Computed properties of In4GeBi2Te (I-42m)

This crystal was derived from In4GeSb2Te (I-42m) by replacing Sb by Bi.

How was it computed?
We optimised the atoms and lattice with plane-wave r2SCAN in VASP, keeping the symmetry. For comparison we relaxed it with PBEsol (VASP), the machine-learned potential PET-OMAD-S+D3(BJ) and SG4 (VASP).

Computing times, on virtual CPUs of a shared Intel Xeon server
Method | k-points | One run
r2SCAN (VASP) | 5×5×5 | 3.7 min on 4 CPUs
PBEsol (VASP) | 5×5×5 | 4.6 min on 1 CPU
SG4 (VASP) | 5×5×5 | 4 min on 1 CPU
LAK (VASP) | 5×5×5 | 14 min on 1 CPU
B1WC (VASP) | 3×3×3 | 3.8 min on 12 CPUs
HSE06 (VASP) | 3×3×3 | 8.2 min on 16 CPUs
PET-OMAD-S+D3(BJ) | n/a | under 1 s on 1 CPU
One run is the wall time to compute the 8-atom cell from scratch, at fixed geometry with those k-points, plus any analysis of its bands, orbitals and charges, which differs between methods. Semilocal runs correct the energies, forces and stresses of HSE06 (VASP) for a coarse k-mesh, and a single run's time leaves them out.

SG4 is a GGA for solids, built on the semiclassical atom's expansion to fourth order.

What does the calculation predict?
Property | r2SCAN | PBEsol | PET-OMAD-S+D3(BJ) | SG4
Formation energy (eV/atom) | −0.153 | −0.011 | 0.063 | 0.043
Volume per atom (Å³) | 35.62 | 35.04 | 33.71 | 34.93
Bulk modulus (GPa) | 39 | 38 | 41 | n/a
Shear modulus (GPa) | 18 | 16 | 13 | n/a
Debye temperature from elasticity (K) | 173 | 163 | 146 | n/a
Highest TO phonon at Γ (cm⁻¹) | n/a | 214 | 224 | n/a

It has no band gap in r2SCAN. It has none in HSE06 either.

What is known of its stability?
At 0 K, PBEsol finds no imaginary vibration at the zone centre.

Where are the atoms?
data_In4GeBi2Te
_symmetry_space_group_name_H-M 'I-42m'
_symmetry_Int_Tables_number 121
_cell_length_a 6.571
_cell_length_b 6.571
_cell_length_c 13.198
_cell_angle_alpha 90
_cell_angle_beta 90
_cell_angle_gamma 90
loop_
_atom_site_label
_atom_site_fract_x
_atom_site_fract_y
_atom_site_fract_z
Ge1 0 0 0
In1 0.2719 0.2719 0.3806
Bi1 0 0.5 0.25
Te1 0 0 0.5